Relaxed structures: W2SeTe3

In W2SeTe3, every W atom was replaced by Zr, Sn or Hf. Each began in the structure of W2SeTe3, and the atoms and the lattice relaxed within its symmetry.

W2SeTe3 (P3m1), relaxed in optB88-vdW (CP2K):
{"group": "P3m1", "cell": {"a": 3.532, "c": 14.123}, "sites": [["Se", "1a", 0, 0, 0.1256], ["Te", "1a", 0, 0, 0.3707], ["Te", "1c", "2/3", "1/3", 0.6242], ["Te", "1c", "2/3", "1/3", 0.8856], ["W", "1a", 0, 0, 0.7548], ["W", "1c", "2/3", "1/3", 0.2391]]}

Zr2SeTe3 (P3m1), relaxed in optB88-vdW (CP2K):
{"group": "P3m1", "cell": {"a": 3.896, "c": 13.976}, "sites": [["Se", "1a", 0, 0, 0.1238], ["Te", "1a", 0, 0, 0.3748], ["Te", "1c", "2/3", "1/3", 0.6208], ["Te", "1c", "2/3", "1/3", 0.8904], ["Zr", "1a", 0, 0, 0.7554], ["Zr", "1c", "2/3", "1/3", 0.2348]]}

Sn2SeTe3 (P3m1), unstable to distortion according to a learned potential, relaxed in optB88-vdW (CP2K):
{"group": "P3m1", "cell": {"a": 4.157, "c": 13.232}, "sites": [["Se", "1a", 0, 0, 0.1186], ["Sn", "1a", 0, 0, 0.7584], ["Sn", "1c", "2/3", "1/3", 0.2343], ["Te", "1a", 0, 0, 0.42], ["Te", "1c", "2/3", "1/3", 0.5764], ["Te", "1c", "2/3", "1/3", 0.8923]]}

Hf2SeTe3 (P3m1), relaxed in PBE+D3(BJ) (VASP):
{"group": "P3m1", "cell": {"a": 3.792, "c": 13.424}, "sites": [["Hf", "1a", 0, 0, 0.7547], ["Hf", "1c", "2/3", "1/3", 0.2361], ["Se", "1a", 0, 0, 0.1203], ["Te", "1a", 0, 0, 0.3794], ["Te", "1c", "2/3", "1/3", 0.6158], ["Te", "1c", "2/3", "1/3", 0.8937]]}

Hf2SeTe3 (P3m1), relaxed in optB88-vdW (CP2K):
{"group": "P3m1", "cell": {"a": 3.865, "c": 14.036}, "sites": [["Hf", "1a", 0, 0, 0.7554], ["Hf", "1c", "2/3", "1/3", 0.2357], ["Se", "1a", 0, 0, 0.1249], ["Te", "1a", 0, 0, 0.3731], ["Te", "1c", "2/3", "1/3", 0.6225], ["Te", "1c", "2/3", "1/3", 0.8884]]}

Hf2SeTe3 (P3m1), held on the lattice of W2SeTe3, relaxed in PBE+D3(BJ) (VASP):
{"group": "P3m1", "cell": {"a": 3.443, "c": 13.498}, "sites": [["Hf", "1a", 0, 0, 0.7543], ["Hf", "1c", "2/3", "1/3", 0.2356], ["Se", "1a", 0, 0, 0.1116], ["Te", "1a", 0, 0, 0.3898], ["Te", "1c", "2/3", "1/3", 0.6036], ["Te", "1c", "2/3", "1/3", 0.9052]]}

Hf2SeTe3 (P3m1), held on the lattice of W2SeTe3, relaxed in optB88-vdW (CP2K):
{"group": "P3m1", "cell": {"a": 3.532, "c": 14.118}, "sites": [["Hf", "1a", 0, 0, 0.7553], ["Hf", "1c", "2/3", "1/3", 0.2352], ["Se", "1a", 0, 0, 0.1182], ["Te", "1a", 0, 0, 0.3806], ["Te", "1c", "2/3", "1/3", 0.6138], ["Te", "1c", "2/3", "1/3", 0.8969]]}
